Relaxed structures: Al13Os4

The amount of Cd in Al13Os4 was varied, by putting it in place of one Al atom (site 1 of 7) in cells of 34 and 17 atoms. In each cell the atoms and the lattice relaxed.

Al13Os4 (C2/m), relaxed in r2SCAN+rVV10 (VASP):
{"group": "C2/m", "cell": {"a": 17.546, "b": 4.208, "c": 7.779, "beta": 115.97}, "sites": [["Al", "2b", 0, 0.5, 0], ["Al", "4i", 0.0857, 0, 0.5678], ["Al", "4i", 0.087, 0.5, 0.7958], ["Al", "4i", 0.0883, 0.5, 0.3654], ["Al", "4i", 0.13, 0, 0.1592], ["Al", "4i", 0.2051, 0, 0.9171], ["Al", "4i", 0.241, 0.5, 0.383], ["Os", "4i", 0.0097, 0, 0.8055], ["Os", "4i", 0.2055, 0.5, 0.7075]]}

Cd substituting for Al (site 1 of 7) in Al13Os4 (C2/m), 3.85% Cd, relaxed in PBE (VASP):
34
Lattice="0.0038 8.4485 0.0009 3.3993 -4.2235 -7.0373 -8.9775 -2.1161 -0.0546" pbc="T T T"
Al -5.545 -4.202 -7.09
Al -5.563 -0.027 -7.073
Al -0.612 -4.192 -6.454
Al -0.791 -0.037 -6.465
Al -3.747 -2.088 -5.956
Al -3.753 2.087 -6.026
Al 1.152 -2.083 -5.651
Os 2.612 4.228 -5.678
Os -6.288 -2.113 -5.606
Al 1.16 2.089 -5.646
Os -1.289 -2.118 -4.989
Os -1.268 2.111 -5.02
Al -5.256 -4.234 -4.521
Al -5.239 0.003 -4.474
Al -2.565 4.2 -4.381
Al -2.548 0.02 -4.295
Al 0.428 0.004 -4.032
Al 0.447 4.222 -4.021
Al -5.993 2.142 -3.096
Al -5.985 -2.149 -3.05
Al -3.039 -2.146 -2.799
Al -3.049 2.142 -2.718
Al -0.324 2.126 -2.595
Al -0.307 6.324 -2.587
Os -4.246 -0.007 -2.074
Os -4.41 4.226 -2.144
Al -6.696 -0.049 -1.485
Os -8.243 -2.112 -1.432
Os -8.051 2.098 -1.431
Al -6.746 4.263 -1.427
Al -1.819 0.008 -1.098
Cd -1.862 4.228 -1.072
Al -5.066 2.085 -0.66
Al -4.821 6.349 -0.646

Cd substituting for Al (site 1 of 7) in Al13Os4 (C2/m), 7.69% Cd, relaxed in PBE (VASP):
17
Lattice="0 4.2033 0 -3.3938 0 7.0245 9.1052 -2.1017 0.1257" pbc="T T T"
Al 0.046 2.102 0.023
Al 4.901 2.102 0.682
Al 1.87 0 1.105
Al 6.851 0 1.498
Os 8.399 2.102 1.582
Os 4.382 0 2.135
Al 0.359 2.102 2.603
Al 3.068 2.102 2.779
Al 6.151 2.102 3.11
Al -0.399 0 4.032
Al 2.584 0 4.327
Al 5.387 0 4.553
Os 1.254 2.102 4.976
Os -2.542 0 5.646
Al -1.118 2.102 5.644
Cd 3.798 2.102 6.065
Al 0.699 0 6.441

Cd substituting for Al (site 1 of 7) in Al13Os4 (C2/m), 7.69% Cd, relaxed in r2SCAN+rVV10 (VASP):
17
Lattice="0 4.1728 0 -3.3775 0 6.9929 8.999 -2.0864 0.0949" pbc="T T T"
Al 0.051 2.086 0.024
Al 4.892 2.086 0.647
Al 1.835 0 1.112
Al 6.769 0 1.476
Os 8.281 2.086 1.54
Os 4.326 0 2.109
Al 0.349 2.086 2.582
Al 3.038 2.086 2.754
Al 6.056 2.086 3.074
Al -0.397 0 4
Al 2.53 0 4.303
Al 5.303 0 4.513
Os 1.222 2.086 4.939
Os -2.512 0 5.629
Al -1.126 2.086 5.591
Cd 3.749 2.086 5.998
Al 0.605 0 6.41
